Computed properties of Au2BiSbSe4 (Cc)

This crystal was built from Au2BiSbS4 (Cc; itself made from AgSbS2 by substitution) by replacing S by Se.

Method
Structure relaxed by PBE in a DFT program. Also run on that structure: the hybrid HSEsol and r2SCAN+rVV10.

Computing times, on virtual CPUs of a shared Intel Xeon (Granite Rapids) server
Method | k-points | One run
PBE | 7×7×2 | 2.5 min on 6 CPUs
r2SCAN+rVV10 | 7×7×2 | 4.2 min on 4 CPUs
HSEsol | 4×4×1 | 9.5 min on 4 CPUs
One run is the wall time to compute the 16-atom cell from scratch, at fixed geometry with those k-points, plus any analysis of its bands, orbitals and charges, which differs between methods.

An atom moved by 1.9 Å as the cell relaxed, so its bonds may not be those that it was built with. The cell's proportions changed by 34% as it relaxed. Spin-orbit coupling is left out of the properties listed below, though the crystal holds Bi.

Properties
Property | PBE | HSEsol | r2SCAN+rVV10
Band gap (eV) | 0.80 | 1.37 | 1.01
Formation energy (eV/atom) | −0.177 | n/a | n/a
Volume per atom (Å³) | 32.11 | n/a | n/a
Harmonic-mean electron mass (m_e) | 0.361 | n/a | 0.360

In PBE the gap is indirect; the valence edge is mainly Se p and Au d; the conduction edge is mainly Bi p, Sb p and Se p. The machine-learned potential MACE-MPA-0 has no result, as it relaxes the parent to another structure.

Structure
The crystal is monoclinic (Cc). Its primitive cell in POSCAR format:
Au2BiSbSe4
1.0
1.8045 2.349 8.8352
1.8045 -2.349 8.8352
12.1644 0 -1.0439
Se Sb Au Bi
8 2 4 2
Direct
0.084 0.751 0.6057
0.2335 0.9284 0.8939
0.9284 0.2335 0.3939
0.751 0.084 0.1057
0.17 0.4482 0.3441
0.4482 0.17 0.8441
0.8611 0.5243 0.6507
0.5243 0.8611 0.1507
0.3459 0.2616 0.6339
0.2616 0.3459 0.1339
0.5102 0.4889 0.5023
0.1998 0.7981 0.7505
0.4889 0.5102 0.0023
0.7981 0.1998 0.2505
0.7467 0.6482 0.8689
0.6482 0.7467 0.3689